Relaxed structures: Co2GaAl

Films of Co2GaAl with (110) faces were cut to different thicknesses. Each has the bulk's composition, and bare surfaces. The in-plane lattice was held at the bulk's, and all atoms relaxed.

The (110) surface of Co2GaAl (P4/mmm), 4.0 Å film, relaxed in PBEsol (VASP):
8
Lattice="5.6426 0 0 0 4.0101 0 0 0 15.005" pbc="T T F"
Ga 0 2.005 6.287
Al 2.821 2.005 6.384
Co 1.385 0 6.647
Co 4.257 0 6.647
Co 1.385 2.005 8.358
Co 4.257 2.005 8.358
Al 2.821 0 8.621
Ga 0 0 8.718

The (110) surface of Co2GaAl (P4/mmm), 6.0 Å film, relaxed in PBEsol (VASP):
12
Lattice="5.6426 0 0 0 4.0101 0 0 0 17.0101" pbc="T T F"
Ga 0 2.005 6.322
Al 2.821 2.005 6.458
Co 1.389 0 6.588
Co 4.253 0 6.588
Ga 0 0 8.505
Al 2.821 0 8.505
Co 1.393 2.005 8.505
Co 4.249 2.005 8.505
Co 1.389 0 10.422
Co 4.253 0 10.422
Al 2.821 2.005 10.552
Ga 0 2.005 10.688

The (110) surface of Co2GaAl (P4/mmm), 8.0 Å film, relaxed in PBEsol (VASP):
16
Lattice="5.6426 0 0 0 4.0101 0 0 0 19.0151" pbc="T T F"
Ga 0 2.005 6.294
Al 2.821 2.005 6.426
Co 1.384 0 6.599
Co 4.258 0 6.599
Ga 0 0 8.52
Al 2.821 0 8.514
Co 1.405 2.005 8.508
Co 4.238 2.005 8.508
Co 1.405 0 10.507
Co 4.238 0 10.507
Ga 0 2.005 10.495
Al 2.821 2.005 10.501
Co 1.384 2.005 12.416
Co 4.258 2.005 12.416
Al 2.821 0 12.589
Ga 0 0 12.721
